Relaxed structures: PdAu3

Biaxial strain was applied to PdAu3 in the (100) plane. Positive strain is tensile. Indices refer to the conventional cell of the ordered crystal (C2/m). On the cubic axes of the simpler crystal in which Pd and Au aren't told apart, (100) is of the type {111}. The atoms and the rest of the lattice relaxed, so that the only stress is the imposed one.

PdAu3 (C2/m), +0.8% biaxial strain in the (100) plane, relaxed in PBE (VASP):
{"group": "C2/m", "cell": {"a": 9.479, "b": 2.989, "c": 9.986, "beta": 101.22}, "sites": [["Au", "4i", 0.1239, 0.5, 0.4335], ["Au", "4i", 0.1243, 0.5, 0.9392], ["Au", "4i", 0.1282, 0, 0.6912], ["Pd", "4i", 0.1235, 0, 0.1857]]}

PdAu3 (C2/m), +1.6% biaxial strain in the (100) plane, relaxed in PBE (VASP):
{"group": "C2/m", "cell": {"a": 9.399, "b": 3.013, "c": 10.066, "beta": 101.34}, "sites": [["Au", "4i", 0.1241, 0.5, 0.4333], ["Au", "4i", 0.1243, 0.5, 0.9392], ["Au", "4i", 0.1278, 0, 0.6916], ["Pd", "4i", 0.1238, 0, 0.1856]]}

PdAu3 (C2/m), +2.4% biaxial strain in the (100) plane, relaxed in PBE (VASP):
{"group": "C2/m", "cell": {"a": 9.322, "b": 3.037, "c": 10.145, "beta": 101.57}, "sites": [["Au", "4i", 0.1243, 0.5, 0.9392], ["Au", "4i", 0.1243, 0.5, 0.433], ["Au", "4i", 0.1274, 0, 0.6919], ["Pd", "4i", 0.124, 0, 0.1854]]}

PdAu3 (C2/m), +2.4% biaxial strain in the (100) plane, other dimensions held, relaxed in PBE (VASP):
{"group": "C2/m", "cell": {"a": 9.573, "b": 3.037, "c": 10.145, "beta": 101.35}, "sites": [["Au", "4i", 0.124, 0.5, 0.4328], ["Au", "4i", 0.1242, 0.5, 0.9394], ["Au", "4i", 0.1281, 0, 0.6916], ["Pd", "4i", 0.1237, 0, 0.1855]]}
